Relaxed structures: CdB2CGe

In CdB2CGe at 9 GPa, every Ge atom was replaced by Si or Sn. Each began in the structure of CdB2CGe, and the atoms and the lattice relaxed at 9 GPa within its symmetry.

CdB2CGe (Ima2), at 9 GPa, relaxed in PBEsol (VASP):
{"group": "Ima2", "cell": {"a": 7.128, "b": 6.424, "c": 5.359}, "sites": [["B", "4b", 0.25, 0.0446, 0.0359], ["B", "4b", 0.25, 0.6631, 0.9438], ["C", "4b", 0.25, 0.6749, 0.6527], ["Cd", "4a", 0, 0, 0.7332], ["Ge", "4b", 0.25, 0.1752, 0.3843]]}

CdB2CSi (Ima2), at 9 GPa, relaxed in PBEsol (VASP):
{"group": "Ima2", "cell": {"a": 7.118, "b": 6.24, "c": 5.299}, "sites": [["B", "4b", 0.25, 0.0518, 0.0349], ["B", "4b", 0.25, 0.6522, 0.949], ["C", "4b", 0.25, 0.6733, 0.6548], ["Cd", "4a", 0, 0, 0.7328], ["Si", "4b", 0.25, 0.1757, 0.3784]]}

CdB2CSn (Ima2), at 9 GPa, relaxed in PBEsol (VASP):
{"group": "Ima2", "cell": {"a": 7.0, "b": 6.978, "c": 5.658}, "sites": [["B", "4b", 0.25, 0.0024, 0.039], ["B", "4b", 0.25, 0.7162, 0.4037], ["C", "4b", 0.25, 0.6945, 0.6647], ["Cd", "4a", 0, 0, 0.7423], ["Sn", "4b", 0.25, 0.1546, 0.4003]]}
